Relaxed structures: AuGaTe3

Films of AuGaTe3 with (010) faces were cut to different thicknesses. Each has the bulk's composition, and bare surfaces. Indices refer to the conventional cell of the ordered crystal (P-1). The in-plane lattice was held at the bulk's, and all atoms relaxed.

The (010) surface of AuGaTe3 (P-1), 6.4 Å film, relaxed in PBEsol:
10
Lattice="6.6234 -0.0008 0 -1.9908 6.7946 0 0 0 18.6744" pbc="T T F"
Te 2.381 0.461 6.58
Te 4.438 2.265 7.411
Au 0.425 1.869 7.471
Ga -0.373 6.108 8.826
Te 3.611 5.789 9.226
Te 0.488 3.684 9.449
Ga 4.473 3.365 9.849
Au 5.666 0.809 11.203
Te 1.652 0.413 11.263
Te 3.709 2.218 12.094

The (010) surface of AuGaTe3 (P-1), 12.8 Å film, relaxed in PBEsol:
20
Lattice="6.6234 -0.0008 0 -1.9908 6.7946 0 0 0 25.0835" pbc="T T F"
Te 2.349 0.445 6.541
Au 0.23 1.71 7.267
Te 4.33 2.35 7.451
Ga -0.328 6.124 8.803
Te 0.575 3.656 9.146
Te 3.725 5.922 9.584
Ga 4.655 3.473 9.886
Te 0.521 6.768 11.206
Au 0.041 0.865 11.63
Te 4.427 2.2 12.182
Te 1.131 3.158 12.902
Au -1.106 4.493 13.453
Te 3.046 5.384 13.878
Ga 0.903 1.885 15.198
Te -0.158 6.231 15.499
Te 4.983 1.702 15.937
Ga 3.895 6.029 16.281
Te 1.228 3.008 17.633
Au 5.328 3.648 17.816
Te 3.209 4.913 18.543

The (010) surface of AuGaTe3 (P-1), 19.2 Å film, relaxed in PBEsol:
30
Lattice="6.6234 -0.0008 0 -1.9908 6.7946 0 0 0 31.4926" pbc="T T F"
Te 2.331 0.452 6.547
Au 0.196 1.7 7.272
Te 4.305 2.365 7.474
Ga -0.322 6.116 8.805
Te 0.564 3.645 9.15
Te 3.731 5.931 9.603
Ga 4.656 3.478 9.92
Te 0.554 6.719 11.196
Au 0.087 0.857 11.633
Te 4.463 2.183 12.204
Te 1.162 3.093 12.912
Au -1.084 4.422 13.478
Te 3.106 5.43 13.91
Ga 1.027 1.844 15.239
Te -0.072 6.14 15.393
Te 5.097 1.898 16.1
Ga 3.998 6.193 16.253
Te 1.919 2.607 17.583
Au -0.514 3.616 18.014
Te 3.863 4.945 18.581
Te 0.562 5.854 19.289
Au 0.305 0.387 19.859
Te 4.472 1.318 20.296
Ga 0.369 4.559 21.573
Te 1.294 2.106 21.89
Te 4.461 4.392 22.343
Ga 5.348 1.921 22.688
Te 0.721 5.672 24.018
Au -1.794 6.338 24.22
Te 4.685 0.79 24.945
